Relaxed structures: CuGaBr4

Sheets with different numbers of (100) layers were taken from layered CuGaBr4, stacked as in the bulk. Indices refer to the conventional cell of the ordered crystal (P2/m). On the hexagonal axes of the simpler crystal in which Cu and Ga aren't told apart, (100) is of the type {0001}. Each sheet stands free in vacuum, and its atoms and in-plane lattice relaxed.

A sheet of CuGaBr4 (P2/m), 1 layer, relaxed in PBE+D3(BJ) (VASP):
6
Lattice="3.758 0 0 0 6.4928 0 0 0 15.985" pbc="T T F"
Br 0 4.281 6.471
Br 1.879 1.176 6.579
Ga 1.879 3.224 7.993
Cu 0 6.471 7.993
Br 1.879 5.273 9.406
Br 0 2.167 9.514

A sheet of CuGaBr4 (P2/m), 2 layers, relaxed in PBE+D3(BJ) (VASP):
12
Lattice="3.7536 0 0 0 6.4901 0 0 0 22.0856" pbc="T T F"
Br 0 4.276 6.443
Br 1.877 1.149 6.546
Ga 1.877 3.205 7.935
Cu 0 6.483 8.064
Br 1.877 5.253 9.388
Br 0 2.155 9.468
Br 0 4.247 12.617
Br 1.877 1.148 12.697
Cu 0 6.409 14.021
Ga 1.877 3.197 14.151
Br 1.877 5.253 15.54
Br 0 2.126 15.642

A sheet of CuGaBr4 (P2/m), 3 layers, relaxed in PBE+D3(BJ) (VASP):
18
Lattice="3.7549 0 0 0 6.4835 0 0 0 28.1862" pbc="T T F"
Br 0 4.276 6.457
Br 1.877 1.15 6.556
Ga 1.877 3.203 7.95
Cu 0 6.474 8.071
Br 1.877 5.251 9.401
Br 0 2.153 9.477
Br 0 4.252 12.599
Br 1.877 1.126 12.659
Ga 1.877 3.176 14.093
Cu 0 6.417 14.093
Br 1.877 5.225 15.527
Br 0 2.099 15.587
Br 0 4.198 18.709
Br 1.877 1.101 18.785
Cu 0 6.361 20.115
Ga 1.877 3.149 20.237
Br 1.877 5.201 21.63
Br 0 2.075 21.729
